TaMoRu3Ir3 (P-6m2)

TaMoRu3Ir3 was built from TaMoRu3Pt3 (P-6m2; itself made from TaMoCo6 by substitution) by replacing Pt by Ir.

Method
Our DFT code relaxed the cell in r2SCAN, with our DFT code's soft PAW datasets, plane waves to 500 eV, Gaussian smearing of 0.1 eV. A copy was also relaxed with PBEsol (our DFT code).

Computing times, on virtual CPUs of a shared AMD EPYC server
Method | k-points | One run
r2SCAN (our DFT code) | 9×9×9 | 94 s on 1 CPU
PBEsol (our DFT code) | 9×9×9 | 62 s on 1 CPU
r2SCAN+D3(BJ) (our DFT code) | 9×9×9 | 70 s on 1 CPU
OFR2 (VASP) | 9×9×9 | not given
HSE06 (our DFT code) | 7×7×7 | 72 s on 6 CPUs
PBEsol+DMFT (w2dynamics) | 10×10×10 | not given
One run is the wall time to compute the 8-atom cell from scratch, at fixed geometry with those k-points, plus any analysis of its bands, orbitals and charges, which differs between methods. DMFT's k-points and times are for primitive cells, which can have fewer atoms, and one run covers its bands and all the iterations of its loop.

The resistivity is only the part that phonons cause in a perfect, ordered crystal, by the Boltzmann equation with harmonic phonons and no thermal expansion. In tests, half of 74 compounds measured 1.1 to 2 times r2SCAN's value, or 1.2 to 2.1 times PBEsol's, in part from their defects. A quarter measured more, carbides often several times as much, and a few about a third less than was computed. Spin-orbit coupling is left out, and can matter with Ir or Ta: in tests with Ta, W, Re, Ir and Pt, leaving it out put the resistivity 4 to 36% low. The mean over directions is the inverse of the mean conductivity, and is near a polycrystal's value.

Structure
The crystal is hexagonal (P-6m2). Its primitive cell in extended XYZ format, in Å:
8
Lattice="5.4978 0 0 -2.7489 4.7613 0 0 0 4.4" pbc="T T T"
Mo 0 0 0
Ru 4.126 0.792 2.2
Ru 2.749 3.177 2.2
Ru 1.372 0.792 2.2
Ta 0 3.174 2.2
Ir 1.4 2.366 0
Ir 2.749 0.03 0
Ir 4.098 2.366 0

Stability
At 0 K, r2SCAN finds no imaginary vibration in a supercell of 96 atoms.

Properties
Property | Method and value
Formation energy (eV/atom) | r2SCAN gives −0.382, PBEsol gives −0.356
Volume per atom (Å³) | r2SCAN gives 14.40, PBEsol gives 14.21
Resistivity from phonons at 300 K (mean over directions), in μΩ cm | r2SCAN gives 17.5, PBEsol gives 20.1
Bulk modulus (GPa) | PBEsol gives 342

It has no band gap in r2SCAN, and the states at the Fermi level are mainly Ru d and Ir d. It has none in HSE06 either. Dynamical mean-field theory (PBEsol+DMFT in w2dynamics; U = 3.2 eV and J = 0.53 eV on Mo d; U = 4.7 eV and J = 0.62 eV on Ru d) describes the paramagnet at 600 K. Such results depend on U and J. The paramagnet is a Fermi liquid. It has a mass enhancement of 1.1 and no large unscreened d moment.